Tetragonal PtGeSSe from first principles

This crystal was modelled from SnGeSSe (Pmc21; itself made from SnGeSe2 by substitution) by replacing Sn by Pt.

We optimised the atoms and lattice with plane-wave PBEsol in VASP, keeping the symmetry. For comparison we relaxed it with the machine-learned potential MACE-MPA-0.

Computing times, on virtual CPUs of a shared server
Method | k-points | One run
PBEsol (VASP) | 10×10×4 | 2.2 min on 2 CPUs
MACE-MPA-0 | n/a | under 1 s on 1 CPU
One run is the wall time to compute the 8-atom cell from scratch, at fixed geometry with those k-points, plus any analysis of its bands, orbitals and charges, which differs between methods.

An atom moved by 0.9 Å as the cell relaxed, so its bonds may not be those that it was built with. A machine-learned potential finds that this structure, once disturbed, distorts and gains at least 150 meV per atom. The relaxed crystal lies within 0.1 Å of the higher symmetry P4/mmm. In a test of crystals so near a higher symmetry, about one in twenty had stopped over 1 meV per atom short of its minimum. The density of states is a broadened average over interpolated bands, and can be 20% or more from the value at the Fermi level itself. The formation energy's elemental references include the S8 molecule.

The crystal is tetragonal (P4mm). Its 8-atom cell in JSON:
{"lattice_angstrom": [[3.7081, 0.0, 0.0], [0.0, 3.7081, 0.0], [0.0, 0.0, 10.2709]], "species": ["S", "S", "Ge", "Ge", "Se", "Se", "Pt", "Pt"], "fractional": [[0.0, 0.0, 0.8753], [0.0, 0.0, 0.3753], [0.0, 0.0, 0.624], [0.0, 0.0, 0.124], [0.5, 0.5, 0.1254], [0.5, 0.5, 0.6254], [0.5, 0.5, 0.3753], [0.5, 0.5, 0.8753]]}

Method | Formation energy (eV/atom) | Volume per atom (Å³) | Density of states within 0.4 eV of E_F (states/eV per atom)
PBEsol | −0.101 | 17.65 | 0.38
MACE-MPA-0 | −0.040 | 19.35 | n/a

It has no band gap in PBEsol.

At 0 K, MACE-MPA-0 finds it unstable, with imaginary vibration at the zone centre (down to 71i cm⁻¹).